Relaxed structures from a DFT study of B on Ca's site in CaF2 (Fm-3m)

They can include metastable forms and reference structures, such as a clean host or a free molecule. Learned potentials proposed many of the starting structures, and made any amorphous part.

A periodic cell (BCa19F40, charge -4, net moment 1 μB), relaxed in HSE06:
60
Lattice="-2.7192 5.4383 8.1575 8.1575 5.4383 2.7192 -8.1575 5.4383 -2.7192" pbc="T T T"
F -5.64 7.892 -0.26
Ca -2.73 2.71 -0.071
Ca -5.594 5.616 0.02
Ca -2.967 8.166 -0.032
F -1.603 6.577 0.917
F -4.085 4.118 1.25
F -1.365 4.081 1.271
F 1.225 4.16 1.272
F -4.229 9.712 1.297
F -4.14 6.758 1.436
F 1.129 6.801 1.353
B 0.195 11.042 1.463
F -6.883 6.84 1.624
F 1.867 9.226 1.667
F -2.088 8.738 1.944
Ca -2.682 5.439 2.585
Ca 2.579 5.468 2.642
Ca -5.409 8.214 2.624
Ca 0.002 8.447 2.649
Ca 0.098 2.606 2.681
Ca -2.49 10.808 2.667
F -1.347 6.766 3.891
F 3.932 6.881 3.909
F -9.369 9.397 3.887
F -4.026 12.226 3.882
F -1.399 4.077 3.97
F -4.045 6.76 4.032
F -6.732 9.537 3.956
F -4.028 9.478 4.015
F 1.259 4.175 4.059
F 1.298 6.883 4.056
F 1.398 9.583 4.229
F -1.375 12.227 4.223
F 6.512 7.062 4.263
F -1.326 9.506 4.292
Ca -5.335 10.848 5.302
Ca -0.041 5.47 5.38
Ca -2.713 8.071 5.41
Ca 2.736 8.152 5.374
Ca -2.705 13.643 5.407
Ca 0.01 10.86 5.524
F -3.909 12.101 6.501
F -1.182 6.951 6.558
F -6.545 9.438 6.576
F 1.437 6.77 6.744
F -4.244 6.877 6.651
F -3.973 9.481 6.71
F 4.091 9.526 6.705
F -6.646 12.092 6.664
F 1.388 9.469 6.835
F -1.309 9.519 6.867
F -1.27 12.218 6.869
F 1.443 12.253 6.861
Ca -2.75 10.865 8.061
Ca 0.042 13.659 8.101
Ca 2.742 10.847 8.168
Ca -0.114 8.042 8.271
F 3.858 9.267 9.385
F 1.279 9.608 9.432
F 1.22 12.215 9.462
